Relaxed structures: Zr2SnS6

In Zr2SnS6, every Zr atom was replaced by Ti, Mo or Hf. Each began in the structure of Zr2SnS6, and the atoms and the lattice relaxed within its symmetry.

Zr2SnS6 (P-3m1), relaxed in r2SCAN+rVV10 (VASP):
{"group": "P-3m1", "cell": {"a": 3.67, "c": 17.641}, "sites": [["S", "2d", "1/3", "2/3", 0.248], ["S", "2d", "1/3", "2/3", 0.5829], ["S", "2d", "1/3", "2/3", 0.9159], ["Sn", "1b", 0, 0, 0.5], ["Zr", "2c", 0, 0, 0.166]]}

Ti2SnS6 (P-3m1), relaxed in r2SCAN+rVV10 (VASP):
{"group": "P-3m1", "cell": {"a": 3.506, "c": 17.423}, "sites": [["S", "2d", "1/3", "2/3", 0.2407], ["S", "2d", "1/3", "2/3", 0.5871], ["S", "2d", "1/3", "2/3", 0.9164], ["Sn", "1b", 0, 0, 0.5], ["Ti", "2c", 0, 0, 0.1622]]}

Ti2SnS6 (P-3m1), relaxed in rev-vdW-DF2 (VASP):
{"group": "P-3m1", "cell": {"a": 3.501, "c": 17.217}, "sites": [["S", "2d", "1/3", "2/3", 0.2418], ["S", "2d", "1/3", "2/3", 0.5898], ["S", "2d", "1/3", "2/3", 0.9183], ["Sn", "1b", 0, 0, 0.5], ["Ti", "2c", 0, 0, 0.1618]]}

Mo2SnS6 (P-3m1), unstable to distortion according to a learned potential, relaxed in rev-vdW-DF2 (VASP):
{"group": "P-3m1", "cell": {"a": 3.395, "c": 17.352}, "sites": [["Mo", "2c", 0, 0, 0.1612], ["S", "2d", "1/3", "2/3", 0.2461], ["S", "2d", "1/3", "2/3", 0.5913], ["S", "2d", "1/3", "2/3", 0.9238], ["Sn", "1b", 0, 0, 0.5]]}

Hf2SnS6 (P-3m1), relaxed in r2SCAN+rVV10 (VASP):
{"group": "P-3m1", "cell": {"a": 3.636, "c": 17.699}, "sites": [["Hf", "2c", 0, 0, 0.1655], ["S", "2d", "1/3", "2/3", 0.2464], ["S", "2d", "1/3", "2/3", 0.5833], ["S", "2d", "1/3", "2/3", 0.9152], ["Sn", "1b", 0, 0, 0.5]]}

Hf2SnS6 (P-3m1), relaxed in rev-vdW-DF2 (VASP):
{"group": "P-3m1", "cell": {"a": 3.636, "c": 17.55}, "sites": [["Hf", "2c", 0, 0, 0.1654], ["S", "2d", "1/3", "2/3", 0.2477], ["S", "2d", "1/3", "2/3", 0.5855], ["S", "2d", "1/3", "2/3", 0.9168], ["Sn", "1b", 0, 0, 0.5]]}

Mo2SnS6 (P-3m1), held on the lattice of Zr2SnS6, relaxed in r2SCAN+rVV10 (VASP):
{"group": "P-3m1", "cell": {"a": 3.67, "c": 17.64}, "sites": [["Mo", "2c", 0, 0, 0.1598], ["S", "2d", "1/3", "2/3", 0.2355], ["S", "2d", "1/3", "2/3", 0.5833], ["S", "2d", "1/3", "2/3", 0.9161], ["Sn", "1b", 0, 0, 0.5]]}

Mo2SnS6 (P-3m1), held on the lattice of Zr2SnS6, relaxed in rev-vdW-DF2 (VASP):
{"group": "P-3m1", "cell": {"a": 3.664, "c": 17.479}, "sites": [["Mo", "2c", 0, 0, 0.1597], ["S", "2d", "1/3", "2/3", 0.2367], ["S", "2d", "1/3", "2/3", 0.5858], ["S", "2d", "1/3", "2/3", 0.9176], ["Sn", "1b", 0, 0, 0.5]]}
